Relaxed structures: TiNbCo6

In TiNbCo6, one Ti atom in 4 was replaced by V, Zr or Hf. All runs used one cell of 32 atoms, in which the atoms and the lattice relaxed.

TiNbCo6 (Fm-3m), relaxed in r2SCAN+SOC:
{"group": "Fm-3m", "cell": {"a": 7.145}, "sites": [["Co", "24d", 0, 0.25, 0.25], ["Nb", "4a", 0, 0, 0], ["Ti", "4b", 0, 0, 0.5]]}

V substituting for Ti in TiNbCo6 (Fm-3m), 1 in 4, relaxed in r2SCAN:
{"group": "Pm-3m", "cell": {"a": 7.131}, "sites": [["Co", "12i", 0, 0.2505, 0.2505], ["Co", "12j", 0.2534, 0.2534, 0.5], ["Nb", "1a", 0, 0, 0], ["Nb", "3c", 0, 0.5, 0.5], ["Ti", "3d", 0, 0, 0.5], ["V", "1b", 0.5, 0.5, 0.5]]}

V substituting for Ti in TiNbCo6 (Fm-3m), 1 in 4, relaxed in PBEsol:
{"group": "Pm-3m", "cell": {"a": 7.104}, "sites": [["Co", "12i", 0, 0.2505, 0.2505], ["Co", "12j", 0.2535, 0.2535, 0.5], ["Nb", "1a", 0, 0, 0], ["Nb", "3c", 0, 0.5, 0.5], ["Ti", "3d", 0, 0, 0.5], ["V", "1b", 0.5, 0.5, 0.5]]}

V substituting for Ti in TiNbCo6 (Fm-3m), 1 in 4, relaxed in r2SCAN+SOC:
{"group": "Pm-3m", "cell": {"a": 7.13}, "sites": [["Co", "12i", 0, 0.2505, 0.2505], ["Co", "12j", 0.2534, 0.2534, 0.5], ["Nb", "1a", 0, 0, 0], ["Nb", "3c", 0, 0.5, 0.5], ["Ti", "3d", 0, 0, 0.5], ["V", "1b", 0.5, 0.5, 0.5]]}

Zr substituting for Ti in TiNbCo6 (Fm-3m), 1 in 4, relaxed in r2SCAN:
{"group": "Pm-3m", "cell": {"a": 7.179}, "sites": [["Co", "12i", 0, 0.2493, 0.2493], ["Co", "12j", 0.2444, 0.2444, 0.5], ["Nb", "1a", 0, 0, 0], ["Nb", "3c", 0, 0.5, 0.5], ["Ti", "3d", 0, 0, 0.5], ["Zr", "1b", 0.5, 0.5, 0.5]]}

Zr substituting for Ti in TiNbCo6 (Fm-3m), 1 in 4, relaxed in PBEsol:
{"group": "Pm-3m", "cell": {"a": 7.149}, "sites": [["Co", "12i", 0, 0.2494, 0.2494], ["Co", "12j", 0.2443, 0.2443, 0.5], ["Nb", "1a", 0, 0, 0], ["Nb", "3c", 0, 0.5, 0.5], ["Ti", "3d", 0, 0, 0.5], ["Zr", "1b", 0.5, 0.5, 0.5]]}

Zr substituting for Ti in TiNbCo6 (Fm-3m), 1 in 4, relaxed in r2SCAN+SOC:
{"group": "Pm-3m", "cell": {"a": 7.179}, "sites": [["Co", "12i", 0, 0.2493, 0.2493], ["Co", "12j", 0.2444, 0.2444, 0.5], ["Nb", "1a", 0, 0, 0], ["Nb", "3c", 0, 0.5, 0.5], ["Ti", "3d", 0, 0, 0.5], ["Zr", "1b", 0.5, 0.5, 0.5]]}

Hf substituting for Ti in TiNbCo6 (Fm-3m), 1 in 4, relaxed in r2SCAN:
{"group": "Pm-3m", "cell": {"a": 7.175}, "sites": [["Co", "12i", 0, 0.2494, 0.2494], ["Co", "12j", 0.2451, 0.2451, 0.5], ["Hf", "1b", 0.5, 0.5, 0.5], ["Nb", "1a", 0, 0, 0], ["Nb", "3c", 0, 0.5, 0.5], ["Ti", "3d", 0, 0, 0.5]]}

Hf substituting for Ti in TiNbCo6 (Fm-3m), 1 in 4, relaxed in PBEsol:
{"group": "Pm-3m", "cell": {"a": 7.147}, "sites": [["Co", "12i", 0, 0.2494, 0.2494], ["Co", "12j", 0.2449, 0.2449, 0.5], ["Hf", "1b", 0.5, 0.5, 0.5], ["Nb", "1a", 0, 0, 0], ["Nb", "3c", 0, 0.5, 0.5], ["Ti", "3d", 0, 0, 0.5]]}

Hf substituting for Ti in TiNbCo6 (Fm-3m), 1 in 4, relaxed in r2SCAN+SOC:
{"group": "Pm-3m", "cell": {"a": 7.174}, "sites": [["Co", "12i", 0, 0.2494, 0.2494], ["Co", "12j", 0.2452, 0.2452, 0.5], ["Hf", "1b", 0.5, 0.5, 0.5], ["Nb", "1a", 0, 0, 0], ["Nb", "3c", 0, 0.5, 0.5], ["Ti", "3d", 0, 0, 0.5]]}
